Relaxed structures: Mg5Zr4

The outermost plane of Mg on both faces of a (101) film of Mg5Zr4 was replaced by Zn, Cd or In. The film has 18 atoms in its cell. They relaxed, at the in-plane lattice that an earlier step gave it.

A (101) film of Mg5Zr4, about 8 Å thick ({103} on the underlying tetragonal axes), relaxed in PBEsol:
18
Lattice="7.2883 0.0138 0 -0.584 7.2648 0 0 0 19.4255" pbc="T T F"
Mg 1.618 0.861 6.7
Mg 5.979 5.595 6.7
Zr 3.7 3.318 6.924
Mg 5.949 1.247 7.736
Zr 1.028 3.728 7.786
Zr 3.073 5.948 7.786
Mg 3.225 1.415 9.184
Mg 5.559 3.948 9.184
Zr 0.462 6.302 9.228
Mg 0.483 1.897 10.241
Zr 2.662 4.275 10.197
Mg 4.853 6.642 10.241
Zr 0.051 4.628 11.64
Zr 2.096 6.848 11.64
Mg 5.047 2.078 11.69
Zr -0.576 7.258 12.502
Mg 2.09 2.451 12.726
Mg 4.433 4.995 12.726

A (101) film of Mg5Zr4, about 8 Å thick ({103} on the underlying tetragonal axes), with Zn for the outermost Mg, relaxed in PBEsol:
18
Lattice="7.2883 0.0138 0 -0.584 7.2648 0 0 0 19.0302" pbc="T T F"
Zr 3.648 3.367 6.955
Zn 1.626 1.226 7.141
Zn 5.616 5.557 7.141
Mg 6.02 1.182 7.322
Zr 0.843 3.907 7.501
Zr 2.88 6.118 7.501
Zr 0.427 6.333 9.13
Mg 3.335 1.404 9.193
Mg 5.578 3.84 9.193
Mg 0.373 1.907 9.837
Mg 4.834 6.75 9.837
Zr 2.697 4.243 9.9
Zr 0.244 4.458 11.529
Zr 2.281 6.67 11.529
Mg 4.976 2.144 11.709
Zn 2.082 2.086 11.889
Zn 4.796 5.033 11.889
Zr -0.524 7.209 12.075

A (101) film of Mg5Zr4, about 8 Å thick ({103} on the underlying tetragonal axes), with Cd for the outermost Mg, relaxed in PBEsol:
18
Lattice="7.2883 0.0138 0 -0.584 7.2648 0 0 0 19.0302" pbc="T T F"
Cd 1.527 1.021 6.806
Cd 5.812 5.673 6.806
Zr 3.639 3.375 6.892
Mg 5.916 1.278 7.4
Zr 0.899 3.854 7.514
Zr 2.937 6.066 7.514
Mg 3.293 1.397 9.113
Mg 5.582 3.882 9.113
Zr 0.441 6.321 9.151
Mg 0.415 1.915 9.917
Zr 2.683 4.255 9.879
Mg 4.83 6.708 9.917
Zr 0.187 4.51 11.516
Zr 2.225 6.722 11.516
Mg 5.08 2.048 11.63
Zr -0.515 7.201 12.138
Cd 2.181 2.291 12.224
Cd 4.6 4.917 12.224

A (101) film of Mg5Zr4, about 8 Å thick ({103} on the underlying tetragonal axes), with In for the outermost Mg, relaxed in PBEsol:
18
Lattice="7.2883 0.0138 0 -0.584 7.2648 0 0 0 19.0302" pbc="T T F"
In 1.626 1.05 6.775
Zr 3.649 3.366 6.804
In 5.791 5.572 6.775
Mg 5.929 1.266 7.327
Zr 0.884 3.831 7.567
Zr 2.959 6.083 7.567
Mg 3.317 1.442 9.135
Mg 5.539 3.855 9.135
Zr 0.446 6.316 9.102
Mg 0.391 1.869 9.896
Zr 2.678 4.261 9.928
Mg 4.873 6.735 9.896
Zr 0.165 4.493 11.463
Zr 2.24 6.746 11.463
Mg 5.067 2.06 11.704
Zr -0.525 7.21 12.226
In 2.082 2.262 12.255
In 4.621 5.018 12.255
